Crystal record: K5NaAu2O2 (I4/mmm)

K5NaAu2O2 was derived from K3AuO (Pm-3m) by replacing 16.7% of the K by Na in an ordered pattern.

We optimised the atoms and lattice with plane-wave PBEsol in VASP, keeping the symmetry. We then ran r2SCAN (VASP) on the result. For comparison we relaxed it with the machine-learned potential MACE-MPA-0.

Computing times, on virtual CPUs of a shared server
Method | k-points | One run
PBEsol (VASP) | 4×4×4 | 3.1 min on 1 CPU
r2SCAN (VASP) | 4×4×4 | 8.8 min on 1 CPU
MACE-MPA-0 | n/a | under 1 s on 1 CPU
One run is the wall time to compute the 10-atom cell from scratch, at fixed geometry with those k-points, plus any analysis of its bands, orbitals and charges, which differs between methods.

Band gap (eV): PBEsol gives 0.64, r2SCAN gives 0.90
Formation energy (eV/atom): PBEsol gives −0.706, MACE-MPA-0 gives −0.820
Volume per atom (Å³): PBEsol gives 26.43, MACE-MPA-0 gives 27.60
Bulk modulus (GPa): PBEsol gives 23, MACE-MPA-0 gives 21
Harmonic-mean electron mass (m_e): PBEsol gives 0.347, r2SCAN gives 0.379
Shear modulus (GPa): PBEsol gives 14, MACE-MPA-0 gives 12

In PBEsol the gap is nearly direct in this ordered cell; the valence edge is mainly O p; the conduction edge is mainly Au p and K s.

At 0 K, PBEsol finds a vibration that is very soft or unstable, though local-orbital PBE in the program SIESTA finds no imaginary vibration at the zone centre.

data_K5NaAu2O2
_symmetry_space_group_name_H-M 'I4/mmm'
_symmetry_Int_Tables_number 139
_cell_length_a 7.401
_cell_length_b 7.401
_cell_length_c 9.652
_cell_angle_alpha 90
_cell_angle_beta 90
_cell_angle_gamma 90
loop_
_atom_site_label
_atom_site_fract_x
_atom_site_fract_y
_atom_site_fract_z
O1 0 0 0.2663
Na1 0 0 0.5
K1 0 0 0
K2 0.25 0.25 0.25
Au1 0 0.5 0